Relaxed structures: Ni3N

In Ni3N, one Ni atom in 18 was replaced by Mn, Cu or Pt. All runs used one cell of 24 atoms, in which the atoms and the lattice relaxed.

Mn substituting for Ni in Ni3N (P6322), 1 in 18, spin-polarized, relaxed in r2SCAN:
24
Lattice="2.2868 3.9996 -4.2737 2.2871 -3.9725 -4.2484 -4.5714 0.0139 -4.2597" pbc="T T T"
Ni -0.761 -1.267 -8.517
Ni 1.513 0.035 -8.523
Ni -0.754 1.324 -8.527
N -2.285 -1.292 -7.451
N 2.277 -1.295 -7.461
N 0.018 2.663 -7.451
Ni -1.531 -2.642 -6.385
Ni 0.751 -1.302 -6.394
Ni -1.509 0.021 -6.397
Ni 3.08 0.013 -6.4
Ni 0.767 1.323 -6.392
Ni -1.511 2.689 -6.373
N 0.001 -2.636 -5.316
N 2.292 1.324 -5.331
N -2.29 1.361 -5.336
Ni -0.741 -1.293 -4.258
Mn -3.102 0.013 -4.251
Ni 1.504 0.006 -4.269
Ni -0.749 1.327 -4.265
Ni 1.527 2.665 -4.281
Ni 1.522 -2.641 -4.237
Ni 0.755 1.332 -2.171
Ni 0.753 -1.31 -2.111
Ni -1.498 0.013 -2.111

Mn substituting for Ni in Ni3N (P6322), 1 in 18, spin-polarized, relaxed in PBEsol:
24
Lattice="2.2708 3.941 -4.2544 2.2729 -3.9455 -4.2574 -4.5455 -0.0004 -4.2569" pbc="T T T"
Ni -0.753 -1.294 -8.507
Ni 1.494 0 -8.514
Ni -0.754 1.287 -8.523
N -2.271 -1.31 -7.451
N 2.269 -1.313 -7.454
N -0.011 2.639 -7.455
Ni -1.522 -2.652 -6.391
Ni 0.746 -1.301 -6.391
Ni -1.498 -0.005 -6.396
Ni 3.05 -0.008 -6.39
Ni 0.755 1.3 -6.389
Ni -1.525 2.635 -6.358
N 0.001 -2.625 -5.317
N -2.285 1.291 -5.301
N 2.271 1.302 -5.327
Ni -0.739 -1.291 -4.263
Ni 1.495 -0.007 -4.266
Ni 1.529 2.635 -4.261
Ni 1.522 -2.641 -4.245
Mn -3.057 -0.004 -4.246
Ni -0.739 1.296 -4.25
Ni 0.746 1.299 -2.15
Ni 0.752 -1.289 -2.117
Ni -1.495 0.007 -2.109

Cu substituting for Ni in Ni3N (P6322), 1 in 18, relaxed in r2SCAN:
24
Lattice="2.2911 3.9966 -4.2569 2.2917 -3.9629 -4.2255 -4.5818 0.0173 -4.2406" pbc="T T T"
Ni -0.753 -1.284 -8.477
Ni 1.517 0.038 -8.484
Ni -0.744 1.355 -8.478
N -2.295 -1.296 -7.411
N 2.285 -1.295 -7.42
N 0.061 2.627 -7.392
Ni 0.756 -1.297 -6.359
Ni 3.082 0.019 -6.359
Ni -1.503 2.721 -6.384
Ni -1.54 -2.627 -6.346
Ni -1.527 0.025 -6.346
Ni 0.764 1.299 -6.349
N -2.258 1.412 -5.355
N -0.002 -2.631 -5.295
N 2.305 1.334 -5.293
Ni -0.762 1.328 -4.256
Ni 1.521 2.669 -4.261
Ni 1.524 -2.64 -4.228
Ni -0.749 -1.286 -4.231
Cu -3.188 0.022 -4.246
Ni 1.516 0.01 -4.236
Ni 0.746 -1.316 -2.111
Ni -1.514 0.016 -2.137
Ni 0.769 1.333 -2.136

Cu substituting for Ni in Ni3N (P6322), 1 in 18, relaxed in PBEsol:
24
Lattice="2.2772 3.9749 -4.2552 2.2777 -3.9392 -4.2219 -4.5541 0.0182 -4.2381" pbc="T T T"
Ni -0.751 -1.271 -8.472
Ni 1.507 0.039 -8.479
Ni -0.74 1.345 -8.472
N -2.282 -1.287 -7.407
N 2.27 -1.285 -7.415
N 0.056 2.617 -7.391
Ni 0.749 -1.287 -6.354
Ni 3.062 0.02 -6.355
Ni -1.495 2.706 -6.381
Ni -1.531 -2.613 -6.343
Ni -1.516 0.027 -6.344
Ni 0.761 1.296 -6.345
N -0.002 -2.616 -5.292
N 2.29 1.328 -5.29
N -2.248 1.402 -5.35
Ni -0.759 1.321 -4.254
Ni 1.513 2.658 -4.257
Ni 1.515 -2.626 -4.225
Ni -0.746 -1.279 -4.23
Cu -3.153 0.022 -4.243
Ni 1.505 0.012 -4.232
Ni 0.742 -1.307 -2.109
Ni -1.502 0.016 -2.135
Ni 0.761 1.326 -2.135

Pt substituting for Ni in Ni3N (P6322), 1 in 18, relaxed in r2SCAN:
24
Lattice="2.2963 4.0666 -4.3132 2.2939 -3.9781 -4.2327 -4.5871 0.0422 -4.2713" pbc="T T T"
Ni -0.76 -1.199 -8.54
Ni 1.537 0.098 -8.547
Ni -0.736 1.38 -8.535
N 2.27 -1.252 -7.473
N -2.3 -1.236 -7.455
N 0.081 2.666 -7.43
Ni 0.745 -1.28 -6.404
Ni -1.498 0.097 -6.427
Ni 3.093 0.053 -6.415
Ni 0.78 1.325 -6.39
Ni -1.5 2.8 -6.434
Ni -1.556 -2.572 -6.349
N -2.264 1.495 -5.424
N -0.006 -2.633 -5.332
N 2.316 1.35 -5.332
Ni 1.503 -2.604 -4.254
Ni -0.746 -1.291 -4.252
Pt -3.186 0.043 -4.284
Ni 1.511 0.036 -4.263
Ni -0.766 1.383 -4.302
Ni 1.504 2.684 -4.299
Ni 0.753 1.397 -2.179
Ni 0.738 -1.373 -2.146
Ni -1.477 0.004 -2.115

Pt substituting for Ni in Ni3N (P6322), 1 in 18, relaxed in PBEsol:
24
Lattice="2.2839 4.0356 -4.31 2.2813 -3.9519 -4.2336 -4.562 0.0396 -4.27" pbc="T T T"
Ni -0.758 -1.196 -8.538
Ni 1.525 0.094 -8.545
Ni -0.733 1.367 -8.533
N -2.288 -1.235 -7.455
N 2.257 -1.247 -7.472
N 0.077 2.65 -7.431
Ni -1.547 -2.561 -6.351
Ni 0.74 -1.272 -6.403
Ni 3.074 0.049 -6.412
Ni -1.491 0.092 -6.427
Ni 0.778 1.317 -6.389
Ni -1.492 2.774 -6.427
N -2.257 1.474 -5.419
N -0.005 -2.616 -5.33
N 2.303 1.342 -5.33
Ni 1.496 -2.595 -4.252
Ni -0.74 -1.284 -4.252
Pt -3.154 0.04 -4.281
Ni 1.505 0.034 -4.263
Ni -0.762 1.373 -4.301
Ni 1.496 2.67 -4.296
Ni 0.746 1.38 -2.18
Ni 0.734 -1.358 -2.144
Ni -1.469 0.005 -2.113
